Relaxed structures: FeCoSi4

Films of FeCoSi4 with (11-20) faces were cut to different thicknesses. Each has the bulk's composition, and bare surfaces. Indices refer to the conventional cell of the ordered crystal (R-3m). On the cubic axes of the simpler crystal in which Fe and Co aren't told apart, (11-20) is of the type {110}. The in-plane lattice was held at the bulk's, and all atoms relaxed.

The (11-20) surface of FeCoSi4 (R-3m), 5.6 Å film, relaxed in PBEsol (VASP) (doubtful):
18
Lattice="6.5278 0 0 -2.1728 6.1505 0 0 0 16.7661" pbc="T T F"
Fe 3.264 0 6.433
Co -1.086 3.075 6.498
Si 5.415 0.771 6.574
Si 3.309 2.259 6.629
Si 1.046 3.891 6.629
Si -1.06 5.38 6.574
Co 0 0 8.383
Si 2.208 0.732 8.383
Si -0.011 2.302 8.383
Fe 2.178 3.075 8.383
Si 4.366 3.848 8.383
Si 2.147 5.419 8.383
Si 3.309 2.259 10.137
Si 1.046 3.891 10.137
Si 5.415 0.771 10.192
Si -1.06 5.38 10.192
Fe 3.264 0 10.334
Co -1.086 3.075 10.268

The (11-20) surface of FeCoSi4 (R-3m), 7.5 Å film, relaxed in PBEsol (VASP) (doubtful):
24
Lattice="6.5278 0 0 -2.1728 6.1505 0 0 0 18.6492" pbc="T T F"
Fe 3.264 0 6.38
Si 5.442 0.763 6.55
Co -1.086 3.075 6.457
Si -1.087 5.387 6.55
Si 3.297 2.28 6.626
Si 1.058 3.871 6.626
Si 2.193 0.742 8.305
Si -0.008 2.305 8.349
Si 4.363 3.846 8.349
Si 2.162 5.409 8.305
Co 0 0 8.414
Fe 2.178 3.075 8.427
Fe 3.264 0 10.222
Co -1.086 3.075 10.235
Si 5.45 0.771 10.3
Si 3.248 2.334 10.344
Si 1.107 3.817 10.344
Si -1.094 5.38 10.3
Si 2.144 0.796 12.023
Si 2.211 5.355 12.023
Si -0.001 2.312 12.099
Si 4.356 3.838 12.099
Co 0 0 12.192
Fe 2.178 3.075 12.269
